Relaxed structures: Ti3WCo8

In Ti3WCo8, every W atom was replaced by Nb, Mo or Ta. Each began in the structure of Ti3WCo8, and the atoms and the lattice relaxed within its symmetry.

Ti3WCo8 (R3m), spin-polarized, relaxed in PBEsol (VASP):
{"group": "R3m", "cell": {"a": 4.624, "c": 22.652}, "sites": [["Co", "3a", 0, 0, 0.1879], ["Co", "3a", 0, 0, 0.6874], ["Co", "9b", 0.0029, 0.5015, 0.4384], ["Co", "9b", 0.1674, 0.3348, 0.2702], ["Ti", "3a", 0, 0, 0.0015], ["Ti", "3a", 0, 0, 0.3745], ["Ti", "3a", 0, 0, 0.8748], ["W", "3a", 0, 0, 0.4982]]}
